Computed properties of TaW2MoP4 (P3m1)

The starting structure is that of MoP (P-6m2), with 1/2 of the Mo replaced by W and 1/4 of the Mo replaced by Ta in one ordered arrangement.

Method
Our DFT code relaxed the cell in r2SCAN, with our DFT code's soft PAW datasets, plane waves to 500 eV, Gaussian smearing of 0.1 eV. A copy was also relaxed with the hybrid HSE06 (our DFT code).

Computing times, on virtual CPUs of a shared AMD EPYC server
Method | k-points | One run
r2SCAN (our DFT code) | 12×12×3 | 58 s on 1 CPU
mBEEF (VASP) | 12×12×3 | not given
SCAN (VASP) | 12×12×3 | not given
HISS (our DFT code) | 10×10×3 | 65 s on 4 CPUs
HSE06 (our DFT code) | 10×10×3 | 59 s on 4 CPUs
PBEsol+DMFT (w2dynamics) | 14×14×4 | not given
One run is the wall time to compute the 8-atom cell from scratch, at fixed geometry with those k-points, plus any analysis of its bands, orbitals and charges, which differs between methods. DMFT's k-points and times are for primitive cells, which can have fewer atoms, and one run covers its bands and all the iterations of its loop.

The formation energy's elemental references include orthorhombic P. The resistivity is only the part that phonons cause in a perfect, ordered crystal, by the Boltzmann equation with harmonic phonons and no thermal expansion. In tests, half of 74 compounds measured 1.1 to 2 times r2SCAN's value, or 1.2 to 2.1 times PBEsol's, in part from their defects. A quarter measured more, carbides often several times as much, and a few about a third less than was computed. Spin-orbit coupling is left out, and can matter with Ta or W: in tests with Ta, W, Re, Ir and Pt, leaving it out put the resistivity 4 to 36% low. The mean over directions is the inverse of the mean conductivity, and is near a polycrystal's value. HSE06 tends to make a metal's bands too wide and its moments too large, so a GGA is often nearer to measurement.

Structure
The crystal is trigonal (P3m1). Its primitive cell in POSCAR format:
TaW2MoP4
1.0
3.2533 0 0
-1.6266 2.8174 0
0 0 12.8843
P Mo Ta W
4 1 1 2
Direct
0.3333 0.6667 0.1196
0.3333 0.6667 0.3801
0.3333 0.6667 0.6268
0.3333 0.6667 0.873
0 0 0.5039
0 0 0.2504
0 0 0.9962
0 0 0.7498

Properties
Property | r2SCAN | HSE06
Formation energy (eV/atom) | −0.632 | −0.672
Volume per atom (Å³) | 14.76 | 14.53
Resistivity from phonons at 300 K (mean over directions), in μΩ cm | 18.8 | n/a

It has no band gap in r2SCAN, and the states at the Fermi level are mainly W d, Mo d and Ta d. It has none in HISS or HSE06 either. Dynamical mean-field theory (PBEsol+DMFT in w2dynamics; U = 3.2 eV and J = 0.53 eV on Mo d; a static U of 2 eV on P p) describes the paramagnet at 600 K. Such results depend on U and J, and some true Mott insulators stay metals. The paramagnet is a Fermi liquid. It has a mass enhancement of 1.0 and no large unscreened d moment.

Stability
At 0 K, r2SCAN finds no imaginary vibration in a supercell of 400 atoms.